IrCu7 (Fm-3m)

IrCu7 was derived from AgCu7 (Fm-3m) by replacing Ag by Ir.

How was it computed?
The geometry is from r2SCAN (our DFT code, 500 eV cutoff) under symmetry constraints. Values from PBEsol (our DFT code) follow a separate relaxation.

Computing times, on virtual CPUs of a shared AMD EPYC server
Method | k-points | One run
r2SCAN (our DFT code) | 9×9×9 | 29 s on 1 CPU
PBEsol (our DFT code) | 9×9×9 | 16 s on 1 CPU
MS2 (GPAW) | 9×9×9 | not given
HLE17 (VASP) | 9×9×9 | not given
HSE06 (our DFT code) | 7×7×7 | 25 s on 6 CPUs
HSE03+SOC (our DFT code) | 7×7×7 | 1.7 min on 16 CPUs
One run is the wall time to compute the 8-atom cell from scratch, at fixed geometry with those k-points, plus any analysis of its bands, orbitals and charges, which differs between methods.

The resistivity is only the part that phonons cause in a perfect, ordered crystal, by the Boltzmann equation with harmonic phonons and no thermal expansion. In tests, half of 74 compounds measured 1.1 to 2 times r2SCAN's value, or 1.2 to 2.1 times PBEsol's, in part from their defects. A quarter measured more, carbides often several times as much, and a few about a third less than was computed. Spin-orbit coupling is left out, and can matter with Ir: in tests with Ta, W, Re, Ir and Pt, leaving it out put the resistivity 4 to 36% low.

Where are the atoms?
{"space_group": "Fm-3m (No. 225)", "abc_angstrom": [7.249, 7.249, 7.249], "angles": [90, 90, 90], "sites": [["Cu", "4a", 0, 0, 0], ["Cu", "24d", 0, 0.25, 0.25], ["Ir", "4b", 0, 0, 0.5]]}

What does the calculation predict?
Method | Formation energy (eV/atom) | Volume per atom (Å³) | Resistivity from phonons at 300 K (mean over directions), in μΩ cm | Bulk modulus (GPa)
r2SCAN | 0.026 | 11.91 | 7.47 | n/a
PBEsol | 0.040 | 11.77 | 7.70 | 193

It has no band gap in r2SCAN, and the states at the Fermi level are mainly Cu d, Cu s and Ir d. It has none in HSE06 or HSE03+SOC either. The tight-binding model GFN1-xTB has no result, as it failed a test of convergence.

What is known of its stability?
At 0 K, r2SCAN finds no imaginary vibration in a supercell of 64 atoms. In r2SCAN it is unstable against its elements.